Triclinic Ca4Hf3SnO12 from first principles

Ca4Hf3SnO12 was modelled from CaSnO3 (Pnma) by replacing 75% of the Sn by Hf in an ordered pattern.

Structure relaxed by LDA in the program VASP. Also run on that structure: the hybrid HSE06@PBE (GPAW). Relaxed separately: the machine-learned potential SevenNet-l3i5+D3(BJ).

Computing times, on virtual CPUs of a shared server
Method | k-points | One run
LDA (VASP) | 4×3×4 | not given
HSE06@PBE (GPAW) | 2×2×2 | 4.7 min on 4 CPUs
SevenNet-l3i5+D3(BJ) | n/a | 1.8 s on 1 CPU
One run is the wall time to compute the 20-atom cell from scratch, at fixed geometry with those k-points, plus any analysis of its bands, orbitals and charges, which differs between methods.

The crystal is triclinic (P-1). Its primitive cell in fractional coordinates:
a, b, c = 5.658, 7.844, 5.468 Å; α, β, γ = 90.09°, 89.95°, 89.88°
O 0.2998 0.4441 0.6972
O 0.1997 0.5555 0.197
O 0.7971 0.0581 0.8007
O 0.7018 0.9438 0.301
O 0.7002 0.5559 0.3028
O 0.8003 0.4445 0.803
O 0.2029 0.9419 0.1993
O 0.2982 0.0562 0.699
O 0.4605 0.25 0.1054
O 0.0395 0.75 0.6076
O 0.9605 0.25 0.3924
O 0.5395 0.75 0.8946
Ca 0.053 0.2504 0.9842
Ca 0.4465 0.751 0.4867
Ca 0.5535 0.249 0.5133
Ca 0.947 0.7496 0.0158
Hf 0.5 0.5 0
Hf 0 0.5 0.5
Hf 0.5 0 0
Sn 0 0 0.5

At 0 K, SevenNet-l3i5+D3(BJ) finds no imaginary vibration in a supercell of 80 atoms. Its LDA energy of mixing from CaSnO3 and CaHfO3 in the Pnma structure is −4 meV/atom.

Band gap (eV): LDA gives 4.40, HSE06@PBE gives 6.29
Formation energy (eV/atom): LDA gives −3.547, SevenNet-l3i5+D3(BJ) gives −3.223
Volume per atom (Å³): LDA gives 12.13, SevenNet-l3i5+D3(BJ) gives 12.66
Bulk modulus (GPa): SevenNet-l3i5+D3(BJ) gives 160

In LDA the gap is direct; the valence edge is mainly O p; the conduction edge is mainly Sn s, Hf d and O p.